Orthorhombic CsNaCrO3 from first principles

The starting structure is that of CsNaTiO3 (Cmcm), with Ti replaced by Cr.

VASP relaxed the atoms and the lattice in PBE+U, with PBE PAW potentials (O, Na_pv, Cr_pv, Cs_sv), a 520 eV cutoff, Gaussian smearing of 0.05 eV, U = 3.7 eV on Cr d and 4×4×4 k-points along the computed cell's own vectors. r2SCAN was run once at that geometry, with no U, from the same starting spins. Its potential for Cr has the 3p shell in the core. The spins are collinear and spin–orbit coupling is left out, so no moment has an orbital part. An atom's moment is the part within a sphere round it, so the atoms' moments needn't add up to the cell's. In a test, such moments on V to Ni lay typically 0.2 to 0.4 μB from measured ordered moments. In a test, a search of spin orders like the one below ended with antiparallel spins for three in four known antiferromagnets, and with parallel ones for seven in eight ferromagnets.

Computing times, on virtual CPUs of a shared Intel Xeon server
Method | k-points | Work | Runs | Total CPU time
PBE+U (VASP) | 4×4×4 | 1 cell of 12 atoms, relaxed | 6 | 78 min
r2SCAN (VASP) | 4×4×4 | 1 cell of 12 atoms, fixed geometry | 1 | 12 min
A total includes any relaxation, mostly from another method's geometry, and further runs for band edges, spin states, other properties or references, whose cells and meshes can differ.

A machine-learned potential finds that the relaxed structure, once disturbed, distorts and gains about 38 meV per atom or more. The PBE+U formation energy is against the pure elements, each relaxed by the same method but with no U on Cr. It includes the fitted corrections of Wang et al. (2021) that the Materials Project uses: −0.687 eV for each O and −1.999 eV for each Cr. In a test on known compounds, such values lay typically 0.05 eV per atom from measured enthalpies, and over 0.18 in one case of ten. It doesn't show whether the crystal is stable against other compounds.

The crystal is orthorhombic, Cmcm (No. 63), with a = 6.034 Å, b = 11.260 Å, c = 5.655 Å. These and the sites are of the conventional cell, and the computed one has 12 atoms.

Element | Site | Position | Spin moment in PBE+U (μB) | Spin moment in r2SCAN (μB)
O | 4c | 0, 0.2006, 1/4 | −0.08 | −0.05
O | 8e | 0.2086, 0, 0 | −0.04 | −0.02
Na | 4c | 0, 0.4274, 1/4 | 0.00 | 0.00
Cr | 4c | 0, 0.0452, 1/4 | 2.14 | 2.04
Cs | 4c | 0, 0.7331, 1/4 | 0.00 | 0.00

Property | Method and value
Net spin moment of the 12-atom cell | PBE+U gives 4.00 μB, r2SCAN gives 4.00 μB
Formation energy | PBE+U gives −1.943 eV/atom
Volume | PBE+U gives 16.01 Å³ per atom

In PBE+U the state given has parallel spins, and a gap at the computed k-points. Its spins started with sizes of 4 μB on Cr. The crystal was first relaxed from a start with parallel spins, and two other patterns of signs were then tried at that geometry. The first state is the one given. The nearest other had antiparallel spins that cancel, and lay 1 meV per atom of Cr above it. So small a difference leaves the true order open. The relaxation kept the symmetry of the atoms and their starting spins. Any distortions of under 0.02 Å were then averaged out.